Relaxed structures: Ba2GaSnAs

Films of Ba2GaSnAs with (100) faces were cut to different thicknesses. Each has the bulk's composition, and bare surfaces. Indices refer to the conventional cell of the ordered crystal (P21/m). The in-plane lattice was held at the bulk's, and all atoms relaxed.

The (100) surface of Ba2GaSnAs (P21/m), 7.5 Å film, relaxed in r2SCAN:
10
Lattice="4.6376 0 0 0 10.211 0 0 0 18.0362" pbc="T T F"
As 1.159 1.385 6.32
Ba 3.478 3.606 6.907
Ba 3.478 9.374 6.907
Sn 1.159 6.49 7.846
Ga 1.159 1.384 8.727
Ga 3.478 6.491 9.309
Sn 3.478 1.385 10.19
Ba 1.159 4.269 11.129
Ba 1.159 8.712 11.129
As 3.478 6.49 11.716

The (100) surface of Ba2GaSnAs (P21/m), 7.5 Å film, relaxed in PBEsol:
10
Lattice="4.5913 0.0001 0 0.0002 9.9651 0 0 0 18.0362" pbc="T T F"
As 1.148 1.351 6.288
Ba 3.443 3.544 6.94
Ba 3.444 9.123 6.94
Sn 1.148 6.334 7.876
Ga 1.148 1.351 8.685
Ga 3.444 6.334 9.351
Sn 3.444 1.351 10.16
Ba 1.148 4.141 11.096
Ba 1.148 8.527 11.096
As 3.444 6.334 11.748

The (100) surface of Ba2GaSnAs (P21/m), 15.0 Å film, relaxed in r2SCAN:
20
Lattice="4.6376 0 0 0 10.211 0 0 0 25.5606" pbc="T T F"
As 1.159 1.392 6.319
Ba 3.478 3.63 6.824
Ba 3.478 9.395 6.852
Sn 1.159 6.479 7.672
Ga 1.159 1.488 8.723
Ga 3.478 6.457 9.1
Sn 3.478 1.481 10.177
Ba 1.159 8.766 10.973
Ba 1.159 4.243 11.212
As 3.478 6.477 11.488
As 1.159 9.273 14.072
Ba 3.478 1.296 14.348
Ba 3.478 6.985 14.587
Sn 1.159 4.058 15.384
Ga 1.159 9.293 16.461
Ga 3.478 4.051 16.837
Sn 3.478 9.271 17.889
Ba 1.159 1.909 18.736
Ba 1.159 6.355 18.708
As 3.478 4.147 19.242

The (100) surface of Ba2GaSnAs (P21/m), 15.0 Å film, relaxed in PBEsol:
20
Lattice="4.5913 0.0001 0 0.0002 9.9651 0 0 0 25.5606" pbc="T T F"
As 1.148 1.347 6.305
Ba 3.444 3.55 6.879
Ba 3.444 9.139 6.933
Sn 1.148 6.298 7.738
Ga 1.148 1.442 8.701
Ga 3.444 6.275 9.18
Sn 3.444 1.424 10.172
Ba 1.148 8.563 10.965
Ba 1.148 4.097 11.198
As 3.444 6.304 11.554
As 1.148 9.067 14.007
Ba 3.443 1.309 14.362
Ba 3.444 6.808 14.595
Sn 1.148 3.981 15.389
Ga 1.148 9.096 16.38
Ga 3.443 3.964 16.86
Sn 3.443 9.073 17.822
Ba 1.148 6.232 18.628
Ba 1.148 1.855 18.682
As 3.443 4.059 19.256

The (100) surface of Ba2GaSnAs (P21/m), 22.6 Å film, relaxed in r2SCAN:
30
Lattice="4.6376 0 0 0 10.211 0 0 0 33.085" pbc="T T F"
As 1.161 1.403 6.27
Ba 3.48 3.638 6.784
Ba 3.48 9.404 6.804
Sn 1.161 6.493 7.628
Ga 1.161 1.487 8.675
Ga 3.48 6.47 9.057
Sn 3.48 1.479 10.128
Ba 1.161 8.772 10.937
Ba 1.161 4.248 11.17
As 3.48 6.488 11.445
As 1.16 9.258 14.054
Ba 3.478 1.298 14.252
Ba 3.478 6.992 14.542
Sn 1.159 4.032 15.222
Ga 1.159 9.421 16.436
Ga 3.478 3.993 16.649
Sn 3.478 9.382 17.863
Ba 1.159 6.422 18.543
Ba 1.159 1.905 18.833
As 3.478 4.156 19.031
As 1.158 6.926 21.64
Ba 3.477 9.166 21.915
Ba 3.477 4.642 22.148
Sn 1.158 1.724 22.957
Ga 1.158 6.944 24.028
Ga 3.477 1.716 24.41
Sn 3.477 6.921 25.457
Ba 1.158 4.01 26.281
Ba 1.158 9.776 26.301
As 3.476 1.8 26.815

The (100) surface of Ba2GaSnAs (P21/m), 22.6 Å film, relaxed in PBEsol:
30
Lattice="4.5913 0.0001 0 0.0002 9.9651 0 0 0 33.085" pbc="T T F"
As 1.15 1.36 6.31
Ba 3.446 3.558 6.895
Ba 3.446 9.15 6.931
Sn 1.15 6.318 7.748
Ga 1.15 1.437 8.707
Ga 3.446 6.289 9.191
Sn 3.446 1.424 10.176
Ba 1.15 8.562 10.974
Ba 1.15 4.101 11.207
As 3.446 6.311 11.565
As 1.148 9.037 14.028
Ba 3.444 1.291 14.272
Ba 3.444 6.817 14.604
Sn 1.148 3.932 15.247
Ga 1.148 9.226 16.4
Ga 3.444 3.865 16.685
Sn 3.443 9.16 17.838
Ba 1.148 6.274 18.481
Ba 1.148 1.834 18.813
As 3.443 4.054 19.057
As 1.146 6.78 21.52
Ba 3.442 8.99 21.878
Ba 3.442 4.529 22.111
Sn 1.146 1.702 22.909
Ga 1.146 6.802 23.894
Ga 3.441 1.689 24.378
Sn 3.441 6.774 25.337
Ba 1.146 3.941 26.154
Ba 1.146 9.533 26.19
As 3.441 1.766 26.775
